Relaxed structures: GeBi4Te7

One point defect at a time was put into GeBi4Te7: Te vacancy (site 2 of 4); Bi vacancy (site 1 of 2). The perfect cell has 36 atoms. Its lattice was held, and the atoms relaxed.

A neutral Te vacancy (site 2 of 4) in GeBi4Te7 (P-3m1), 36-atom cell, relaxed in rVV10:
{"group": "P-31m", "cell": {"a": 7.723, "c": 24.24}, "sites": [["Bi", "6k", 0, 0.3192, 0.5823], ["Bi", "6k", 0, 0.3327, 0.8423], ["Ge", "1a", 0, 0, 0], ["Ge", "2c", "1/3", "2/3", 0], ["Te", "2d", "1/3", "2/3", 0.5], ["Te", "2e", 0, 0, 0.2309], ["Te", "4h", "1/3", "2/3", 0.2304], ["Te", "6k", 0, 0.3335, 0.07], ["Te", "6k", 0, 0.3421, 0.3451]]}

A neutral Bi vacancy (site 1 of 2) in GeBi4Te7 (P-3m1), 36-atom cell, spin-polarized, relaxed in rVV10:
{"group": "P31m", "cell": {"a": 7.723, "c": 24.24}, "sites": [["Bi", "1a", 0, 0, 0.5936], ["Bi", "2b", "1/3", "2/3", 0.5889], ["Bi", "2b", "1/3", "2/3", 0.8349], ["Bi", "3c", 0, 0.328, 0.155], ["Bi", "3c", 0, 0.3337, 0.4152], ["Ge", "3c", 0, 0.6493, 0.9921], ["Te", "1a", 0, 0, 0.0725], ["Te", "1a", 0, 0, 0.3421], ["Te", "2b", "1/3", "2/3", 0.0698], ["Te", "2b", "1/3", "2/3", 0.342], ["Te", "3c", 0, 0.3295, 0.9293], ["Te", "3c", 0, 0.338, 0.6639], ["Te", "3c", 0, 0.6672, 0.5034], ["Te", "3c", 0, 0.6673, 0.2296], ["Te", "3c", 0, 0.6794, 0.7705]]}
